Monoclinic La8N4S3Se3 from first principles

The starting structure is that of La4N2S3 (Pnnm), with half of the S replaced by Se in one ordered arrangement.

The geometry is from PBEsol (VASP, 520 eV cutoff) under symmetry constraints. Single-point runs followed with the hybrid PBE0@PBE (GPAW). Values from the machine-learned potential MACE-MPA-0 follow a separate relaxation.

Computing times, on virtual CPUs of a shared server
Method | k-points | One run
PBEsol (VASP) | 3×5×2 | not given
r2SCAN (VASP) | 3×5×2 | not given
PBE0@PBE (GPAW) | 2×3×1 | 5.3 min on 6 CPUs
MACE-MPA-0 | n/a | under 1 s on 1 CPU
One run is the wall time to compute the 18-atom cell from scratch, at fixed geometry with those k-points, plus any analysis of its bands, orbitals and charges, which differs between methods.

The PBE0@PBE k-mesh misses a band edge, which was reached by a step of 0.20 eV along the PBEsol bands. The formation energy's elemental references include the S8 molecule.

The crystal is monoclinic (Pm). Its primitive cell in POSCAR format:
La8N4S3Se3
1.0
7.0518 0 0.057
0 4.0446 0
0.1301 0 15.3854
N S Se La
4 3 3 8
Direct
0.8854 0 0.585
0.6108 0.5 0.0795
0.1343 0 0.4191
0.3719 0.5 0.9167
0.1856 0.5 0.7055
0.3079 0 0.203
0.6815 0 0.795
0.9925 0 0.9979
0.8148 0.5 0.2929
0.5088 0.5 0.5029
0.277 0 0.844
0.2367 0.5 0.3457
0.7014 0.5 0.9313
0.7852 0.5 0.6578
0.2157 0 0.5688
0.8029 0 0.4373
0.2811 0.5 0.0663
0.7069 0 0.1511

Property | Method and value
Band gap (eV) | PBEsol gives 0.93, PBE0@PBE gives 2.58
Formation energy (eV/atom) | PBEsol gives −1.931, MACE-MPA-0 gives −1.928
Volume per atom (Å³) | PBEsol gives 24.38, MACE-MPA-0 gives 25.68
Bulk modulus (GPa) | MACE-MPA-0 gives 57
Harmonic-mean electron mass (m_e) | PBEsol gives 0.866

In PBEsol the gap is indirect.

At 0 K, MACE-MPA-0 finds no imaginary vibration in a supercell of 36 atoms.